Relaxed structures: LiC

Biaxial strain was applied to LiC in the (001) plane. Positive strain is tensile. The atoms and the rest of the lattice relaxed, so that the only stress is the imposed one.

LiC (Immm), relaxed in LDA (GPAW):
{"group": "Immm", "cell": {"a": 3.516, "b": 4.761, "c": 5.221}, "sites": [["C", "4g", 0, 0.1312, 0], ["Li", "4j", 0, 0.5, 0.2386]]}

LiC (Immm), relaxed in WC (SIESTA):
{"group": "Immm", "cell": {"a": 3.556, "b": 4.84, "c": 5.347}, "sites": [["C", "4g", 0, 0.1331, 0], ["Li", "4j", 0, 0.5, 0.2388]]}

LiC (Immm), -0.8% biaxial strain in the (001) plane, relaxed in PBEsol (Quantum ESPRESSO):
{"group": "Immm", "cell": {"a": 3.544, "b": 4.767, "c": 5.318}, "sites": [["C", "4g", 0, 0.1319, 0], ["Li", "4j", 0, 0.5, 0.2385]]}

LiC (Immm), -0.8% biaxial strain in the (001) plane, relaxed in LDA (GPAW):
{"group": "Immm", "cell": {"a": 3.488, "b": 4.723, "c": 5.239}, "sites": [["C", "4g", 0, 0.1322, 0], ["Li", "4j", 0, 0.5, 0.2386]]}

LiC (Immm), -0.8% biaxial strain in the (001) plane, relaxed in WC (SIESTA):
{"group": "Immm", "cell": {"a": 3.528, "b": 4.802, "c": 5.359}, "sites": [["C", "4g", 0, 0.134, 0], ["Li", "4j", 0, 0.5, 0.239]]}

LiC (Immm), +0.8% biaxial strain in the (001) plane, relaxed in PBEsol (Quantum ESPRESSO):
{"group": "Immm", "cell": {"a": 3.601, "b": 4.844, "c": 5.289}, "sites": [["C", "4g", 0, 0.13, 0], ["Li", "4j", 0, 0.5, 0.2385]]}

LiC (Immm), +0.8% biaxial strain in the (001) plane, relaxed in LDA (GPAW):
{"group": "Immm", "cell": {"a": 3.544, "b": 4.799, "c": 5.204}, "sites": [["C", "4g", 0, 0.1303, 0], ["Li", "4j", 0, 0.5, 0.2385]]}

LiC (Immm), +0.8% biaxial strain in the (001) plane, relaxed in WC (SIESTA):
{"group": "Immm", "cell": {"a": 3.585, "b": 4.879, "c": 5.335}, "sites": [["C", "4g", 0, 0.1321, 0], ["Li", "4j", 0, 0.5, 0.2387]]}

LiC (Immm), +1.6% biaxial strain in the (001) plane, relaxed in PBEsol (Quantum ESPRESSO):
{"group": "Immm", "cell": {"a": 3.629, "b": 4.882, "c": 5.276}, "sites": [["C", "4g", 0, 0.1291, 0], ["Li", "4j", 0, 0.5, 0.2385]]}

LiC (Immm), +1.6% biaxial strain in the (001) plane, relaxed in LDA (GPAW):
{"group": "Immm", "cell": {"a": 3.572, "b": 4.838, "c": 5.188}, "sites": [["C", "4g", 0, 0.1293, 0], ["Li", "4j", 0, 0.5, 0.2385]]}

LiC (Immm), +1.6% biaxial strain in the (001) plane, relaxed in WC (SIESTA):
{"group": "Immm", "cell": {"a": 3.613, "b": 4.918, "c": 5.325}, "sites": [["C", "4g", 0, 0.1312, 0], ["Li", "4j", 0, 0.5, 0.2388]]}

LiC (Immm), +1.6% biaxial strain in the (001) plane, other dimensions held, relaxed in PBEsol (Quantum ESPRESSO):
{"group": "Immm", "cell": {"a": 3.629, "b": 4.882, "c": 5.303}, "sites": [["C", "4g", 0, 0.1291, 0], ["Li", "4j", 0, 0.5, 0.2383]]}

LiC (Immm), +1.6% biaxial strain in the (001) plane, other dimensions held, relaxed in LDA (GPAW):
{"group": "Immm", "cell": {"a": 3.572, "b": 4.838, "c": 5.221}, "sites": [["C", "4g", 0, 0.1294, 0], ["Li", "4j", 0, 0.5, 0.2384]]}

LiC (Immm), +1.6% biaxial strain in the (001) plane, other dimensions held, relaxed in WC (SIESTA):
{"group": "Immm", "cell": {"a": 3.613, "b": 4.918, "c": 5.346}, "sites": [["C", "4g", 0, 0.1312, 0], ["Li", "4j", 0, 0.5, 0.2387]]}
